Computed properties of Zr6CdIn (F4132)

Zr6CdIn was built from Zr3In (Pm-3n) by making a 2 + 2 superlattice of In and Cd (111) planes.

Structure relaxed by r2SCAN in the program VASP. Also run on that structure: v2-sregTM (VASP). Relaxed separately: PBEsol (Quantum ESPRESSO) and the machine-learned potential PET-OMAD-S.

Computing times, on virtual CPUs of a shared Intel Xeon server
Method | k-points | One run
r2SCAN (VASP) | 6×6×6 | not given
PBEsol (Quantum ESPRESSO) | 6×6×6 | 3.9 min on 8 CPUs
v2-sregTM (VASP) | 6×6×6 | not given
revTPSS (VASP) | 6×6×6 | not given
PET-OMAD-S | n/a | under 1 s on 1 CPU
One run is the wall time to compute the 16-atom cell from scratch, at fixed geometry with those k-points, plus any analysis of its bands, orbitals and charges, which differs between methods.

v2-sregTM is a simplified and regularised form of Tao and Mo's meta-GGA. The density of states is a broadened average over interpolated bands, and can be 20% or more from the value at the Fermi level itself. A review of the runs doubts the density of states, as the average over energy may be far from the value at the Fermi level itself, and can even change the other way.

The crystal is cubic (F4132). Its primitive cell in extended XYZ format, in Å:
16
Lattice="-7.959 0 0 0 -4.5951 -6.4985 3.9795 -6.8927 0" pbc="T T T"
Zr -2.989 -9.762 -4.069
Zr -2.98 -0.577 -0.805
Zr -4.979 -4.028 -5.686
Zr 2.989 -8.608 -2.437
Zr 1.998 -9.19 -5.686
Zr -1.998 -6.893 -2.437
Zr -1.99 -4.6 -4.069
Zr -5.969 -2.293 -0.805
Zr -0.999 -7.46 -5.686
Zr -4.97 -5.177 -2.437
Zr 0.999 -6.316 -4.069
Zr -2.989 -4.023 -0.805
Cd 0 0 0
Cd -3.98 -6.893 -4.874
In -3.98 -2.298 -3.249
In 0 -4.595 -1.625

Method | Formation energy (eV/atom) | Volume per atom (Å³) | Bulk modulus (GPa) | Density of states within 0.4 eV of E_F (states/eV per atom)
r2SCAN | −0.206 | 22.28 | n/a | 0.91
PBEsol | −0.216 | 21.41 | n/a | 0.96
PET-OMAD-S | −0.184 | 21.46 | 97 | n/a
v2-sregTM | n/a | n/a | n/a | 1.01

It has no band gap in r2SCAN, and the states at the Fermi level are mainly Zr d.

At 0 K, PET-OMAD-S finds no imaginary vibration at the zone centre.